Relaxed structures: Sc2AsTe

In Sc2AsTe, a fraction x of the Sc atoms was replaced by Y. Every composition used one cell of 12 atoms with 6 of these sites, and the atoms and the lattice relaxed.

Sc2AsTe (C2/m), relaxed in r2SCAN:
{"group": "C2/m", "cell": {"a": 6.895, "b": 3.981, "c": 7.071, "beta": 108.98}, "sites": [["As", "2a", 0, 0, 0], ["Sc", "4i", 0.2379, 0.5, 0.2135], ["Te", "2d", 0, 0.5, 0.5]]}

Sc2AsTe (C2/m), relaxed in PBEsol:
{"group": "C2/m", "cell": {"a": 6.803, "b": 3.928, "c": 6.989, "beta": 108.94}, "sites": [["As", "2a", 0, 0, 0], ["Sc", "4i", 0.2383, 0.5, 0.2146], ["Te", "2d", 0, 0.5, 0.5]]}

Sc2AsTe (C2/m), relaxed in HSE06:
{"group": "C2/m", "cell": {"a": 6.868, "b": 3.964, "c": 7.052, "beta": 108.96}, "sites": [["As", "2a", 0, 0, 0], ["Sc", "4i", 0.238, 0.5, 0.2134], ["Te", "2d", 0, 0.5, 0.5]]}

Y2Sc4As3Te3 (P-1), relaxed in PBEsol:
{"group": "P-1", "cell": {"a": 6.933, "b": 6.938, "c": 7.123, "alpha": 80.8, "beta": 71.13, "gamma": 60.03}, "sites": [["As", "1a", 0, 0, 0], ["As", "2i", 0.3254, 0.3264, 0.0038], ["Sc", "2i", 0.0715, 0.331, 0.7896], ["Sc", "2i", 0.2667, 0.9916, 0.2105], ["Te", "1f", 0.5, 0, 0.5], ["Te", "2i", 0.1421, 0.6784, 0.5022], ["Y", "2i", 0.4111, 0.6587, 0.7744]]}

Y2Sc4As3Te3 (P-1), relaxed in HSE06:
{"group": "P-1", "cell": {"a": 7.0, "b": 7.002, "c": 7.188, "alpha": 80.81, "beta": 71.14, "gamma": 60.02}, "sites": [["As", "1a", 0, 0, 0], ["As", "2i", 0.3258, 0.3262, 0.0026], ["Sc", "2i", 0.0699, 0.3315, 0.7908], ["Sc", "2i", 0.266, 0.9929, 0.2093], ["Te", "1f", 0.5, 0, 0.5], ["Te", "2i", 0.1432, 0.678, 0.502], ["Y", "2i", 0.4111, 0.6594, 0.7754]]}

YScAsTe (Cm), relaxed in PBEsol:
{"group": "Cm", "cell": {"a": 6.993, "b": 12.133, "c": 7.182, "beta": 108.73}, "sites": [["As", "2a", 0.3498, 0, 0.0098], ["As", "4b", 0.3277, 0.333, 0.003], ["Sc", "2a", 0.0983, 0.5, 0.7944], ["Sc", "4b", 0.0704, 0.3292, 0.2111], ["Te", "2a", 0.3073, 0.5, 0.4924], ["Te", "4b", 0.3438, 0.167, 0.4963], ["Y", "2a", 0.0732, 0, 0.226], ["Y", "4b", 0.0937, 0.1624, 0.7783]]}

YScAsTe (Cm), relaxed in HSE06:
{"group": "Cm", "cell": {"a": 7.061, "b": 12.246, "c": 7.248, "beta": 108.71}, "sites": [["As", "2a", 0.3171, 0, 0.9918], ["As", "4b", 0.3388, 0.3329, 0.9962], ["Sc", "2a", 0.0666, 0, 0.2042], ["Sc", "4b", 0.097, 0.17, 0.7901], ["Te", "2a", 0.358, 0.5, 0.5071], ["Te", "4b", 0.3236, 0.167, 0.5038], ["Y", "2a", 0.0929, 0.5, 0.7751], ["Y", "4b", 0.0733, 0.3371, 0.2207]]}

Y5ScAs3Te3 (Cm), relaxed in PBEsol:
{"group": "Cm", "cell": {"a": 7.118, "b": 12.329, "c": 7.321, "beta": 108.96}, "sites": [["As", "2a", 0.1721, 0.5, 0.9972], ["As", "4b", 0.1613, 0.1635, 0.9937], ["Sc", "2a", 0.4298, 0.5, 0.7935], ["Te", "2a", 0.1562, 0, 0.5029], ["Te", "4b", 0.1743, 0.3386, 0.5054], ["Y", "2a", 0.4058, 0, 0.218], ["Y", "4b", 0.4063, 0.3301, 0.2179], ["Y", "4b", 0.4261, 0.1659, 0.7773]]}

Y5ScAs3Te3 (Cm), relaxed in HSE06:
{"group": "Cm", "cell": {"a": 7.189, "b": 12.449, "c": 7.39, "beta": 108.97}, "sites": [["As", "2a", 0.1721, 0.5, 0.9964], ["As", "4b", 0.1613, 0.1635, 0.994], ["Sc", "2a", 0.4305, 0.5, 0.7949], ["Te", "2a", 0.1569, 0, 0.5029], ["Te", "4b", 0.1739, 0.3384, 0.5052], ["Y", "2a", 0.4063, 0, 0.2168], ["Y", "4b", 0.4056, 0.3305, 0.217], ["Y", "4b", 0.4263, 0.1661, 0.7783]]}

Y2AsTe (C2/m), relaxed in r2SCAN:
{"group": "C2/m", "cell": {"a": 7.274, "b": 4.199, "c": 7.474, "beta": 108.95}, "sites": [["As", "2a", 0, 0, 0], ["Te", "2d", 0, 0.5, 0.5], ["Y", "4i", 0.2392, 0.5, 0.2171]]}

Y2AsTe (C2/m), relaxed in PBEsol:
{"group": "C2/m", "cell": {"a": 7.174, "b": 4.142, "c": 7.38, "beta": 108.93}, "sites": [["As", "2a", 0, 0, 0], ["Te", "2d", 0, 0.5, 0.5], ["Y", "4i", 0.2396, 0.5, 0.2185]]}

Y2AsTe (C2/m), relaxed in HSE06:
{"group": "C2/m", "cell": {"a": 7.248, "b": 4.184, "c": 7.45, "beta": 108.95}, "sites": [["As", "2a", 0, 0, 0], ["Te", "2d", 0, 0.5, 0.5], ["Y", "4i", 0.2393, 0.5, 0.2174]]}
